Relaxed structures from a DFT study of Ru on Ti's site in SrTiO3 (Pm-3m)

They can include metastable forms and reference structures, such as a clean host or a free molecule. Learned potentials proposed many of the starting structures, and made any amorphous part.

A periodic cell (O78RuSr26Ti25, charge +2, atomic moments summing to 1.8 μB), relaxed in r2SCAN:
130
Lattice="11.72 3.9067 0 0 11.72 -3.9067 3.9067 0 11.72" pbc="T T T"
O 1.956 7.822 -1.953
O 5.867 7.818 -1.954
Ti 1.964 9.723 -1.951
O 3.902 9.77 -1.95
Ti 5.863 9.773 -1.955
O 7.812 9.777 -1.955
Ti 9.767 9.768 -1.958
O 5.839 11.733 -1.952
O 9.762 11.726 -1.959
O 7.797 13.681 -1.957
Ti 9.798 13.673 -1.955
O 11.719 13.677 -1.954
O 1.954 11.731 -1.95
O 5.815 1.958 0.016
Sr 3.919 3.931 -0.02
Sr 7.808 3.905 -0.017
O 1.959 5.86 0.001
O 5.864 5.861 0.004
O 9.804 5.859 0.017
Sr 3.915 7.819 0.001
Sr 7.802 7.829 -0.004
Sr 11.705 7.843 -0.014
O 1.945 9.766 0
O 5.859 9.769 0.003
O 9.768 9.764 -0.002
Sr 3.92 11.688 0.014
Sr 7.826 11.703 0.005
Sr 11.709 11.716 0
O 9.761 13.673 -0.003
O 1.955 1.952 0.06
Ti 5.931 1.954 1.941
Ru 1.952 1.953 1.954
O 3.843 1.957 1.955
O 1.95 3.895 1.952
O 5.842 3.902 1.955
O 9.78 3.911 1.952
Ti 1.939 5.904 1.953
O 3.904 5.856 1.954
Ti 5.823 5.859 1.955
O 7.826 5.851 1.957
Ti 9.692 5.856 1.966
O 11.781 5.856 1.953
O 1.949 7.804 1.955
O 5.863 7.807 1.959
O 9.787 7.799 1.953
Ti 1.947 9.782 1.956
O 3.901 9.762 1.959
Ti 5.861 9.762 1.959
O 7.815 9.755 1.956
Ti 9.764 9.76 1.956
O 11.724 9.762 1.951
O 5.856 11.721 1.957
O 9.76 11.715 1.956
Ti 9.762 13.67 1.951
O 11.711 13.668 1.959
O 1.95 1.953 3.847
O 5.823 1.954 3.89
Sr 3.915 3.933 3.924
Sr 7.815 3.908 3.924
Sr 11.705 3.882 3.926
O 1.955 5.854 3.9
O 5.864 5.856 3.905
O 9.809 5.855 3.891
Sr 3.907 7.824 3.916
Sr 7.806 7.825 3.92
Sr 11.703 7.839 3.927
O 5.859 9.772 3.914
O 9.77 9.764 3.906
Sr 3.907 11.694 3.909
Sr 7.821 11.701 3.898
Sr 11.708 11.724 3.915
O 9.735 13.674 3.913
O 13.66 13.678 3.906
O 1.952 0.004 5.844
O 3.891 1.948 5.821
Ti 5.857 1.948 5.823
O 7.796 1.952 5.844
O 7.83 5.858 5.846
O 11.746 5.856 5.831
O 13.678 7.804 5.842
O 5.857 3.901 5.862
O 9.769 3.905 5.86
O 3.911 5.861 5.857
Ti 5.863 5.861 5.858
Ti 9.774 5.862 5.865
Ti 13.677 5.865 5.938
O 5.863 7.813 5.865
O 9.774 7.811 5.858
O 3.902 9.767 5.862
Ti 5.861 9.764 5.866
O 7.812 9.767 5.864
Ti 9.766 9.765 5.86
O 11.721 9.765 5.857
Ti 13.673 9.768 5.855
O 5.856 11.729 5.878
O 9.758 11.722 5.862
O 13.67 11.72 5.856
Ti 9.755 13.673 5.856
O 11.702 13.677 5.874
Ti 13.669 13.674 5.862
O 5.838 1.953 7.818
Sr 3.909 3.932 7.81
Sr 7.822 3.918 7.801
Sr 11.708 3.896 7.828
O 5.872 5.856 7.814
O 9.797 5.86 7.809
O 13.696 5.86 7.809
Sr 3.905 7.804 7.805
Sr 7.823 7.81 7.807
Sr 11.713 7.83 7.822
O 5.857 9.772 7.821
O 9.764 9.769 7.814
O 13.675 9.76 7.807
Sr 7.828 11.691 7.795
Sr 11.727 11.708 7.798
O 13.668 13.679 7.815
Sr 15.617 15.598 7.799
Ti 5.856 1.946 9.689
O 3.922 1.956 9.806
O 7.787 1.957 9.796
O 5.86 3.902 9.784
O 9.762 3.909 9.768
O 13.676 3.912 9.764
Ti 5.864 5.845 9.767
O 3.912 5.865 9.762
O 7.821 5.867 9.763
Ti 9.771 5.865 9.772
O 11.737 5.86 9.784
Ti 13.679 5.862 9.803
O 13.678 7.811 9.763

A periodic cell (O78RuSr26Ti25, charge +4), relaxed in r2SCAN:
130
Lattice="11.72 3.9067 0 0 11.72 -3.9067 3.9067 0 11.72" pbc="T T T"
O 7.809 9.802 -1.951
Ti 9.769 9.77 -1.951
O 9.786 11.735 -1.958
O 0.006 5.864 -1.948
O 1.959 7.813 -1.917
O 5.85 7.831 -1.945
Ti 1.971 9.662 -1.941
O 3.891 9.815 -1.936
Ti 5.871 9.773 -1.949
O 5.826 11.748 -1.939
O 1.95 11.811 -1.945
O 7.814 13.7 -1.948
Ti 9.816 13.671 -1.948
O 11.738 13.71 -1.947
O 5.82 1.96 0.025
Sr 3.956 3.947 -0.042
Sr 7.808 3.905 -0.017
O 1.96 5.812 0.022
O 5.862 5.864 0.015
O 9.8 5.859 0.025
Sr 3.933 7.821 0.006
Sr 7.795 7.833 0.001
Sr 11.668 7.863 -0.03
O 1.946 9.815 -0.005
O 5.863 9.766 0.016
O 9.766 9.767 0.002
Sr 3.96 11.668 0.049
Sr 7.834 11.699 0.015
Sr 11.694 11.716 0.011
O 9.766 13.67 0.003
O 1.957 1.955 0.097
Ti 5.963 1.958 1.947
O 1.947 7.813 1.935
O 7.8 13.661 1.941
Ru 1.953 1.954 1.96
O 3.816 1.952 1.965
O 1.956 3.815 1.96
O 5.811 3.894 1.968
O 9.814 3.921 1.955
O 3.888 5.824 1.961
O 7.811 5.834 1.967
Ti 5.808 5.863 1.966
Ti 9.661 5.855 1.98
O 11.81 5.862 1.957
Ti 1.935 5.964 1.957
O 5.84 7.799 1.977
O 9.801 7.785 1.956
O 7.819 9.731 1.969
O 11.737 9.719 1.954
Ti 1.947 9.817 1.966
O 3.901 9.763 1.965
Ti 5.86 9.762 1.967
Ti 9.759 9.76 1.967
O 5.862 11.713 1.964
O 9.778 11.703 1.963
Ti 9.764 13.67 1.963
O 11.714 13.67 1.967
O 1.949 1.952 3.823
O 5.824 1.956 3.899
Sr 7.819 3.909 3.942
O 1.958 5.824 3.887
O 5.862 5.86 3.922
O 9.809 5.854 3.899
Sr 3.913 7.835 3.936
Sr 7.801 7.826 3.937
O 5.861 9.779 3.933
O 9.773 9.758 3.914
Sr 3.908 11.693 3.921
Sr 7.827 11.697 3.903
Sr 11.698 11.733 3.93
O 9.732 13.671 3.92
O 13.663 13.692 3.901
Sr 11.668 3.866 3.967
Sr 3.949 3.959 3.966
Sr 11.67 7.863 3.966
O 1.953 0.018 5.832
O 3.895 1.944 5.821
Ti 5.863 1.946 5.821
O 11.747 5.857 5.832
O 13.682 7.797 5.821
O 13.67 11.716 5.833
O 5.863 3.9 5.876
O 9.769 3.901 5.868
O 3.914 5.86 5.867
Ti 5.866 5.858 5.871
O 7.83 5.861 5.858
Ti 9.774 5.863 5.88
O 5.864 7.819 5.903
O 9.775 7.811 5.867
O 3.9 9.769 5.871
Ti 5.863 9.757 5.874
O 7.812 9.769 5.874
Ti 9.768 9.765 5.868
O 11.723 9.763 5.864
Ti 13.673 9.776 5.863
O 5.854 11.737 5.913
O 9.758 11.723 5.871
Ti 9.757 13.672 5.862
O 11.703 13.674 5.877
Ti 13.667 13.676 5.866
Ti 13.679 5.878 5.971
O 5.838 1.945 7.821
Sr 3.907 3.933 7.817
Sr 7.832 3.915 7.803
Sr 11.7 3.902 7.844
O 5.872 5.843 7.836
O 9.8 5.865 7.819
O 13.698 5.868 7.82
Sr 3.9 7.793 7.802
Sr 7.834 7.799 7.811
Sr 11.71 7.834 7.837
O 5.859 9.801 7.849
O 9.763 9.775 7.824
O 13.674 9.755 7.805
Sr 7.862 11.671 7.773
Sr 11.735 11.709 7.799
O 13.669 13.674 7.815
Sr 15.585 15.575 7.774
Ti 5.857 1.934 9.671
O 3.921 1.961 9.819
O 7.787 1.958 9.81
O 5.86 3.888 9.808
O 9.764 3.914 9.777
O 13.672 3.914 9.768
Ti 5.866 5.809 9.772
O 7.82 5.864 9.774
Ti 9.77 5.867 9.779
O 11.735 5.873 9.795
Ti 13.674 5.865 9.823
O 13.674 7.821 9.773

A periodic cell (O78RuSr26Ti25, charge -1, atomic moments summing to 1 μB), relaxed in r2SCAN:
130
Lattice="11.72 3.9067 0 0 11.72 -3.9067 3.9067 0 11.72" pbc="T T T"
O 1.951 7.819 -1.962
O 5.86 7.814 -1.953
Ti 1.95 9.779 -1.955
O 3.909 9.767 -1.956
Ti 5.859 9.768 -1.954
O 7.813 9.766 -1.951
Ti 9.766 9.765 -1.957
O 1.954 11.69 -1.957
O 5.862 11.718 -1.956
O 7.815 13.67 -1.953
Ti 9.761 13.675 -1.954
O 11.719 13.675 -1.955
O 11.717 9.766 -1.95
O 9.765 11.721 -1.945
O 1.959 1.954 -0.065
Sr 0.003 0.009 -0.002
Sr 3.902 3.904 0.001
Sr 7.816 3.909 -0.002
O 1.949 5.875 -0.007
O 5.854 5.856 -0.001
O 9.75 5.861 -0.008
Sr 3.902 7.813 0.001
Sr 7.817 7.808 -0.003
Sr 11.725 7.805 -0.003
O 1.956 9.752 0.007
O 5.859 9.767 -0.003
O 9.768 9.766 0.003
Sr 3.901 11.726 0.002
Sr 7.812 11.726 0.002
Sr 11.723 11.723 0
O 9.772 13.678 0.001
O 5.866 3.907 1.95
Ti 9.78 5.86 1.949
O 5.862 7.813 1.943
O 3.91 9.766 1.95
O 5.862 11.717 1.947
O 11.723 13.672 1.948
Ru 1.953 1.953 1.953
O 3.939 1.954 1.952
Ti 5.847 1.954 1.957
O 1.952 3.937 1.957
O 9.761 3.907 1.957
Ti 1.955 5.848 1.955
O 3.908 5.859 1.954
Ti 5.866 5.86 1.952
O 7.812 5.864 1.952
O 11.687 5.859 1.955
O 1.954 7.807 1.963
O 9.765 7.816 1.955
Ti 1.953 9.763 1.952
Ti 5.861 9.767 1.956
O 7.814 9.767 1.951
Ti 9.769 9.766 1.953
O 11.717 9.767 1.956
O 9.767 11.72 1.954
O 7.823 13.674 1.961
Ti 9.767 13.675 1.958
O 13.673 15.614 1.977
O 5.878 1.952 3.914
Sr 3.905 3.898 3.908
Sr 7.811 3.904 3.908
Sr 11.724 3.91 3.907
O 5.856 5.857 3.902
O 9.748 5.862 3.916
Sr 3.905 7.813 3.905
Sr 7.812 7.811 3.906
Sr 11.725 7.806 3.909
O 5.862 9.756 3.897
O 9.769 9.764 3.907
O 13.671 9.778 3.92
Sr 3.906 11.728 3.905
Sr 7.808 11.727 3.907
Sr 11.726 11.721 3.908
O 9.787 13.673 3.904
O 13.678 13.658 3.913
O 1.948 1.953 3.971
Ti 13.673 5.857 5.832
O 5.858 7.811 5.839
O 5.862 11.71 5.834
O 3.915 1.952 5.879
Ti 5.856 1.954 5.871
O 5.858 3.909 5.853
O 9.768 3.907 5.861
O 3.906 5.859 5.86
Ti 5.862 5.863 5.861
O 7.807 5.86 5.864
Ti 9.767 5.858 5.856
O 11.706 5.86 5.88
O 9.765 7.815 5.862
O 13.673 7.822 5.886
O 3.908 9.768 5.859
Ti 5.859 9.772 5.861
O 7.816 9.766 5.859
Ti 9.767 9.765 5.86
O 11.718 9.764 5.862
Ti 13.677 9.759 5.859
O 9.768 11.718 5.858
O 13.675 11.722 5.88
Ti 9.764 13.676 5.864
O 11.726 13.675 5.855
Ti 13.672 13.671 5.857
O 5.873 1.953 7.806
Sr 3.909 3.898 7.814
Sr 7.805 3.905 7.814
Sr 11.726 3.911 7.813
O 5.856 5.876 7.807
O 9.745 5.86 7.817
O 13.661 5.859 7.82
Sr 3.908 7.814 7.815
Sr 7.807 7.811 7.814
Sr 11.725 7.804 7.813
O 5.861 9.754 7.8
O 9.765 9.768 7.813
O 13.672 9.777 7.822
Sr 7.808 11.727 7.813
Sr 11.722 11.723 7.813
O 9.784 13.671 7.805
O 13.678 13.678 7.817
O 3.899 1.953 9.746
O 7.827 1.953 9.746
O 5.86 3.919 9.743
Ti 5.862 1.955 9.793
O 9.764 3.907 9.767
O 13.675 3.904 9.772
Ti 5.859 5.865 9.771
O 7.81 5.862 9.774
Ti 9.766 5.86 9.765
O 11.711 5.859 9.759
Ti 13.678 5.859 9.754
O 13.672 7.816 9.772

A periodic cell (O78RuSr26Ti25, charge +1, atomic moments summing to 2.8 μB), relaxed in r2SCAN:
130
Lattice="11.72 3.9067 0 0 11.72 -3.9067 3.9067 0 11.72" pbc="T T T"
O 0.003 5.865 -1.953
O 5.859 7.816 -1.951
Ti 1.958 9.728 -1.953
O 3.902 9.775 -1.952
Ti 5.862 9.769 -1.957
O 7.813 9.773 -1.955
Ti 9.766 9.767 -1.956
O 1.954 11.737 -1.951
O 5.851 11.726 -1.953
O 9.769 11.725 -1.958
O 7.801 13.675 -1.956
Ti 9.782 13.674 -1.956
O 11.72 13.683 -1.952
O 1.952 7.824 -1.949
O 1.95 1.953 0.017
O 5.851 1.955 0.003
Sr 3.916 3.916 -0.012
Sr 7.811 3.907 -0.009
O 1.953 5.856 0.003
O 5.864 5.861 0.003
O 9.777 5.86 0.002
Sr 3.916 7.818 -0.001
Sr 7.809 7.822 -0.002
Sr 11.707 7.826 -0.009
O 1.95 9.773 -0.002
O 5.86 9.769 0.001
O 9.767 9.764 -0.001
Sr 3.918 11.707 0.008
Sr 7.821 11.711 0.002
Sr 11.707 11.718 0.001
O 9.761 13.674 -0.003
Ti 5.899 1.951 1.946
Ru 1.954 1.953 1.954
O 3.889 1.956 1.952
O 1.951 3.89 1.952
O 5.856 3.904 1.955
O 9.771 3.909 1.951
Ti 1.945 5.901 1.954
O 3.905 5.852 1.952
Ti 5.843 5.859 1.954
O 7.825 5.858 1.954
Ti 9.73 5.86 1.959
O 11.737 5.857 1.955
O 1.952 7.804 1.95
O 5.857 7.809 1.956
O 9.777 7.807 1.953
Ti 1.95 9.783 1.955
O 3.904 9.761 1.954
Ti 5.862 9.764 1.955
O 7.814 9.76 1.954
Ti 9.766 9.764 1.956
O 11.724 9.759 1.952
O 5.858 11.72 1.957
O 9.767 11.717 1.953
Ti 9.765 13.673 1.955
O 11.72 13.669 1.952
O 1.955 1.952 3.89
O 5.852 1.953 3.904
Sr 3.914 3.919 3.917
Sr 7.814 3.907 3.915
Sr 11.708 3.898 3.921
O 1.954 5.853 3.901
O 5.863 5.858 3.905
O 9.776 5.857 3.903
Sr 3.91 7.82 3.916
Sr 7.809 7.819 3.913
Sr 11.708 7.825 3.92
O 5.859 9.77 3.909
O 9.767 9.764 3.906
Sr 3.908 11.709 3.909
Sr 7.819 11.713 3.903
Sr 11.711 11.724 3.915
O 9.761 13.675 3.907
O 13.669 13.675 3.902
Ti 5.858 1.95 5.841
O 1.954 0.001 5.853
O 3.904 1.949 5.853
O 7.808 1.951 5.859
O 5.859 3.903 5.863
O 9.768 3.906 5.858
O 3.908 5.858 5.857
Ti 5.861 5.861 5.859
O 7.815 5.857 5.856
Ti 9.767 5.861 5.862
O 11.725 5.859 5.854
Ti 13.671 5.865 5.9
O 5.86 7.813 5.864
O 9.767 7.812 5.859
O 13.676 7.809 5.85
O 3.905 9.769 5.861
Ti 5.86 9.765 5.862
O 7.812 9.767 5.862
Ti 9.766 9.765 5.86
O 11.721 9.765 5.858
Ti 13.674 9.767 5.858
O 5.859 11.724 5.87
O 9.764 11.721 5.86
O 13.673 11.72 5.856
Ti 9.761 13.674 5.858
O 11.717 13.678 5.862
Ti 13.671 13.674 5.859
O 5.854 1.952 7.822
Sr 3.908 3.917 7.81
Sr 7.82 3.911 7.808
Sr 11.71 3.905 7.82
O 5.864 5.859 7.818
O 9.769 5.86 7.814
O 13.68 5.861 7.804
Sr 3.903 7.808 7.803
Sr 7.82 7.81 7.808
Sr 11.714 7.819 7.817
O 5.858 9.774 7.82
O 9.766 9.768 7.814
O 13.676 9.763 7.811
Sr 3.9 11.705 7.801
Sr 7.825 11.707 7.801
Sr 11.725 11.714 7.803
O 13.669 13.677 7.814
Ti 5.86 1.948 9.726
O 3.909 1.956 9.773
O 7.806 1.956 9.773
O 5.858 3.905 9.776
O 9.763 3.909 9.77
O 13.674 3.91 9.761
Ti 5.862 5.846 9.768
O 7.812 5.866 9.771
Ti 9.767 5.862 9.768
O 11.725 5.862 9.769
Ti 13.676 5.861 9.785
O 13.676 7.812 9.762

A periodic cell (O78RuSr26Ti25, charge +3, atomic moments summing to 0.9 μB), relaxed in r2SCAN:
130
Lattice="11.72 3.9067 0 0 11.72 -3.9067 3.9067 0 11.72" pbc="T T T"
O 0.005 5.871 -1.952
O 7.808 9.8 -1.951
Ti 9.771 9.771 -1.955
O 9.777 11.738 -1.951
Ti 9.822 13.674 -1.952
O 11.734 13.704 -1.951
O 1.959 7.824 -1.947
O 5.853 7.83 -1.947
Ti 1.976 9.691 -1.948
O 3.892 9.808 -1.941
Ti 5.87 9.777 -1.95
O 5.821 11.748 -1.945
O 1.949 11.774 -1.943
O 7.808 13.702 -1.948
O 5.815 1.961 0.022
Sr 3.925 3.933 -0.037
Sr 7.809 3.905 -0.02
O 1.963 5.853 0.007
O 5.86 5.86 0.01
O 9.811 5.86 0.022
Sr 3.916 7.821 0.005
Sr 7.795 7.833 -0.001
Sr 11.694 7.85 -0.026
O 1.943 9.774 0.004
O 5.861 9.77 0.009
O 9.767 9.765 0.003
Sr 3.932 11.682 0.037
Sr 7.834 11.7 0.013
Sr 11.71 11.716 0.006
O 9.767 13.677 0.002
O 1.953 1.951 0.066
Ti 5.959 1.958 1.944
O 7.799 13.663 1.936
Ru 1.953 1.954 1.96
O 3.81 1.953 1.959
O 1.957 3.854 1.955
O 5.808 3.892 1.962
O 9.817 3.923 1.956
O 3.892 5.831 1.96
O 7.817 5.833 1.96
Ti 1.931 5.935 1.958
Ti 5.802 5.86 1.964
Ti 9.665 5.855 1.976
O 11.817 5.863 1.96
O 1.946 7.803 1.957
O 5.849 7.798 1.962
O 9.805 7.787 1.956
O 7.82 9.735 1.963
O 11.736 9.725 1.952
Ti 1.947 9.802 1.961
O 3.901 9.757 1.964
Ti 5.858 9.761 1.966
Ti 9.76 9.758 1.961
O 5.862 11.714 1.962
O 9.775 11.705 1.959
Ti 9.767 13.671 1.956
O 11.713 13.667 1.967
O 1.953 1.956 3.853
O 5.816 1.955 3.896
Sr 7.817 3.909 3.938
O 1.955 5.845 3.902
O 5.865 5.854 3.911
O 9.811 5.855 3.897
Sr 3.904 7.83 3.93
Sr 7.798 7.825 3.932
O 5.859 9.768 3.917
O 9.775 9.761 3.91
Sr 3.907 11.696 3.916
Sr 7.824 11.701 3.9
Sr 11.707 11.73 3.923
O 9.733 13.671 3.917
O 13.662 13.677 3.91
Sr 3.922 3.945 3.953
Sr 11.701 3.881 3.955
Sr 11.695 7.849 3.955
O 3.894 1.944 5.827
Ti 5.862 1.948 5.821
O 11.746 5.856 5.833
O 1.954 0.003 5.851
O 5.862 3.9 5.87
O 9.769 3.902 5.868
O 3.912 5.86 5.864
Ti 5.862 5.862 5.867
O 7.831 5.859 5.852
Ti 9.772 5.863 5.877
O 5.864 7.814 5.872
O 9.776 7.812 5.864
O 13.68 7.807 5.851
O 3.901 9.77 5.866
Ti 5.863 9.761 5.87
O 7.813 9.766 5.864
Ti 9.768 9.766 5.865
O 11.722 9.768 5.867
Ti 13.672 9.772 5.86
O 5.857 11.729 5.879
O 9.756 11.724 5.867
O 13.67 11.722 5.858
Ti 9.759 13.673 5.857
O 11.702 13.678 5.878
Ti 13.671 13.673 5.863
Ti 13.678 5.875 5.953
O 5.841 1.952 7.82
Sr 3.908 3.931 7.815
Sr 7.825 3.914 7.804
Sr 11.706 3.903 7.835
O 5.872 5.859 7.82
O 9.8 5.866 7.815
O 13.694 5.864 7.817
Sr 3.908 7.8 7.801
Sr 7.826 7.805 7.809
Sr 11.713 7.832 7.831
O 5.859 9.784 7.828
O 9.76 9.774 7.821
O 13.675 9.767 7.814
Sr 3.891 11.681 7.78
Sr 7.839 11.685 7.777
Sr 11.736 11.71 7.798
O 13.667 13.682 7.819
Ti 5.857 1.937 9.683
O 3.921 1.962 9.81
O 7.788 1.96 9.805
O 5.859 3.905 9.787
O 9.764 3.913 9.772
O 13.672 3.916 9.766
Ti 5.865 5.825 9.771
O 7.82 5.869 9.765
Ti 9.766 5.867 9.779
O 11.734 5.871 9.795
Ti 13.674 5.864 9.816
O 13.673 7.82 9.769

A periodic cell (O36RuSr12Ti11, charge +4), relaxed in HSE06:
60
Lattice="3.9067 7.8133 3.9067 3.9067 3.9067 -7.8133 -3.9067 7.8133 -3.9067" pbc="T T T"
O 0.016 9.795 -9.774
Ru 1.953 13.673 -9.766
Ti 1.971 9.669 -9.747
O 1.955 13.664 -7.933
O 1.972 5.856 -7.815
Sr 0 7.812 -7.797
O 1.946 9.803 -7.827
Sr -0.041 11.69 -7.761
Sr 3.936 11.679 -7.781
Sr 3.946 15.644 -7.772
Ti -1.962 9.753 -5.986
O 1.996 3.907 -5.878
Ti 1.827 5.846 -5.868
O 4.026 5.868 -5.866
O 1.972 7.801 -5.872
O 3.919 9.731 -5.853
Ti 1.944 9.765 -5.851
O 1.964 11.732 -5.879
O 0.017 13.681 -5.888
O 3.908 13.676 -5.881
Ti 5.859 13.673 -5.86
O 1.971 15.625 -5.903
O -1.972 7.814 -5.816
O -0.018 9.758 -5.831
Ti 1.959 13.684 -5.735
Sr 0.039 11.749 -3.959
Sr 0.015 3.905 -3.905
O -1.961 5.887 -3.891
O 1.983 5.851 -3.925
Sr 0.052 7.783 -3.947
Sr 3.854 7.84 -3.867
O 5.866 9.737 -3.923
O 1.923 9.774 -3.889
Sr 3.89 11.72 -3.908
O 1.948 13.69 -3.908
O 1.958 17.563 -3.906
O -1.957 9.775 -3.787
O -0.013 5.894 -1.961
Ti 1.96 5.86 -1.963
O -1.958 7.932 -1.96
O -0.12 9.756 -1.951
O 3.905 9.782 -1.959
Ti 5.924 9.766 -2.019
O -1.95 11.601 -1.95
O -0.002 1.95 -1.933
O -1.948 3.924 -1.948
O 1.942 3.893 -1.934
O 1.934 7.824 -1.942
Ti 2.078 9.779 -1.945
O 1.91 11.719 -1.936
O -0.017 13.644 -1.947
Ti 1.887 13.672 -1.888
O 3.907 13.656 -1.948
Sr -0.034 3.947 -0.034
O 1.959 5.823 0.013
Sr 3.905 7.814 -0.015
O 1.933 9.769 0.001
Ti 1.933 5.957 1.934
O 1.946 7.796 1.946
Sr 3.863 7.793 3.864

A periodic cell (O36RuSr12Ti11, charge +3, net moment 1 μB), relaxed in HSE06:
60
Lattice="3.9067 7.8133 3.9067 3.9067 3.9067 -7.8133 -3.9067 7.8133 -3.9067" pbc="T T T"
O 0.012 9.788 -9.78
Ti 1.973 9.69 -9.745
O 1.956 13.674 -7.9
O 1.978 5.854 -7.823
Sr -0.005 7.811 -7.805
O -1.948 9.762 -7.815
O 1.945 9.777 -7.827
Sr -0.017 11.7 -7.776
Sr 3.914 11.691 -7.791
Sr 3.922 15.635 -7.785
Ti -1.961 9.762 -5.962
O 1.998 3.915 -5.872
Ti 1.827 5.849 -5.862
O 4.033 5.868 -5.872
O 1.978 7.796 -5.877
O 3.915 9.743 -5.859
Ti 1.941 9.758 -5.851
Ti 5.836 9.841 -5.878
O 1.954 11.722 -5.876
O 3.905 13.672 -5.878
Ti 5.857 13.673 -5.859
O 1.968 15.637 -5.883
O -0.016 9.749 -5.844
Ti 1.957 13.675 -5.763
Sr 0.012 3.905 -3.899
O 1.981 5.861 -3.936
Sr 0.019 7.795 -3.933
Sr 3.882 7.83 -3.884
O 1.922 9.762 -3.9
O 5.861 9.76 -3.92
Sr 0.012 11.738 -3.949
Sr 3.89 11.719 -3.916
O 1.944 13.676 -3.925
O -1.962 9.765 -3.845
O -1.953 3.921 -1.957
O 1.946 3.903 -1.957
O -0.015 5.881 -1.974
Ti 1.963 5.868 -1.958
O 3.916 5.875 -1.986
O 1.921 7.829 -1.957
O -1.959 7.884 -1.963
Ru -1.956 9.765 -1.961
O -0.132 9.758 -1.964
Ti 2.075 9.776 -1.951
O 3.901 9.784 -1.961
Ti 5.926 9.764 -2.007
O -1.955 11.646 -1.963
O 1.901 11.708 -1.963
O -0.019 13.65 -1.958
O 3.907 13.654 -1.96
Ti 1.884 13.673 -1.898
O 1.933 15.615 -1.95
Sr -0.011 3.932 -0.028
O 1.954 5.847 -0.008
Sr 3.908 7.812 -0.011
O 1.921 9.769 -0.011
O 1.943 13.678 -0.008
O 1.947 7.797 1.939
O 3.903 9.765 1.952
Sr 3.887 7.804 3.874

A periodic cell (O36RuSr12Ti11, charge +2, net moment 2 μB), relaxed in HSE06:
60
Lattice="3.9067 7.8133 3.9067 3.9067 3.9067 -7.8133 -3.9067 7.8133 -3.9067" pbc="T T T"
O 1.953 7.823 -9.763
Ti 1.972 9.728 -9.746
O 1.953 13.672 -7.896
O 1.966 5.856 -7.81
Sr 0.006 7.814 -7.809
O -1.954 9.757 -7.803
O 1.947 9.764 -7.813
Sr -0.004 11.713 -7.801
Ti -1.953 9.763 -5.959
O 1.97 3.903 -5.857
O 0.01 5.854 -5.857
Ti 1.854 5.857 -5.859
O 3.988 5.855 -5.865
O 1.971 7.804 -5.859
O 5.854 7.803 -5.861
Ti 1.945 9.766 -5.853
O 3.905 9.773 -5.851
O 1.948 11.728 -5.875
O 0.012 13.682 -5.883
O 3.903 13.673 -5.878
Ti 5.858 13.672 -5.86
O 1.954 15.629 -5.881
O 3.906 17.577 -5.861
O -1.955 7.81 -5.84
O -0.013 9.757 -5.838
Ti 1.95 13.676 -5.762
Sr 0.003 3.907 -3.901
O 1.979 5.854 -3.919
Sr 0.011 7.807 -3.91
Sr 3.894 7.818 -3.904
O 1.926 9.771 -3.895
O 5.864 9.771 -3.907
Sr 0.001 11.725 -3.92
Sr 3.902 11.718 -3.913
O 1.953 13.681 -3.918
O -1.954 9.766 -3.824
O 0.001 5.853 -1.963
Ti 1.958 5.859 -1.96
O -1.949 7.823 -1.953
O 1.935 7.821 -1.956
Ru -1.954 9.767 -1.954
Ti 2.05 9.768 -1.954
O 3.895 9.771 -1.958
Ti 5.914 9.767 -2.01
O 1.935 11.722 -1.958
O -0.001 13.675 -1.953
O 0.003 1.953 -1.936
O 1.958 3.898 -1.939
O -0.083 9.77 -1.949
Ti 1.897 13.672 -1.897
Sr -0.009 3.92 -0.008
O 1.959 5.862 -0.001
Sr 0.008 7.798 0.009
Sr 3.898 7.811 -0.004
O 1.94 9.77 -0.004
Sr 0.01 11.717 0.011
O 1.948 13.667 0
Ti 1.931 5.898 1.932
O 1.953 7.803 1.949
Sr 3.894 7.814 3.894

A periodic cell (O36RuSr12Ti11, charge +1, net moment 3 μB), relaxed in HSE06:
60
Lattice="3.9067 7.8133 3.9067 3.9067 3.9067 -7.8133 -3.9067 7.8133 -3.9067" pbc="T T T"
O 1.95 7.823 -9.766
O 0.002 9.772 -9.767
O 1.947 15.6 -9.767
Sr -0.004 7.811 -7.809
Sr 3.901 7.819 -7.817
O -1.954 9.763 -7.807
O 1.953 9.771 -7.817
Sr -0.005 11.718 -7.805
O 1.949 13.674 -7.838
O 1.956 3.903 -5.86
O 0.008 5.862 -5.857
Ti 1.908 5.858 -5.861
O 3.932 5.852 -5.862
O -1.957 7.81 -5.853
O 1.961 7.808 -5.863
Ti -1.956 9.765 -5.903
O -0.004 9.761 -5.859
Ti 1.949 9.766 -5.859
O 3.909 9.767 -5.856
Ti 5.848 9.797 -5.869
O 1.951 11.724 -5.862
O 3.908 13.67 -5.866
O 1.957 15.629 -5.867
Ti 1.954 13.673 -5.818
Sr 0.004 3.905 -3.909
O -1.958 5.862 -3.904
O 1.96 5.86 -3.91
Sr 0.007 7.811 -3.91
Sr 3.898 7.814 -3.903
O -1.951 9.765 -3.882
O 1.946 9.765 -3.904
O 5.863 9.764 -3.91
Sr 0.004 11.721 -3.915
Sr 3.901 11.72 -3.904
Sr 7.806 11.723 -3.912
O 1.954 13.675 -3.914
O 5.862 13.671 -3.909
O 1.955 3.902 -1.951
O -0.004 5.858 -1.958
Ti 1.955 5.859 -1.956
O 3.909 5.864 -1.954
O -1.949 7.838 -1.955
O 1.945 7.817 -1.95
Ru -1.954 9.766 -1.953
O -0.027 9.773 -1.952
Ti 1.997 9.767 -1.953
O 3.897 9.764 -1.956
Ti 5.883 9.766 -1.975
O 1.951 11.722 -1.953
O -0.003 13.666 -1.954
O -0.002 1.955 -1.948
Ti -1.944 5.828 -1.945
Ti 1.928 13.673 -1.932
O 1.952 5.855 0.003
Sr 0.002 7.807 0.001
Sr 3.909 7.814 -0.004
O 1.949 9.768 0.002
Sr 0.004 11.715 0.003
O 1.955 7.802 1.95
Ti 1.953 9.766 1.953
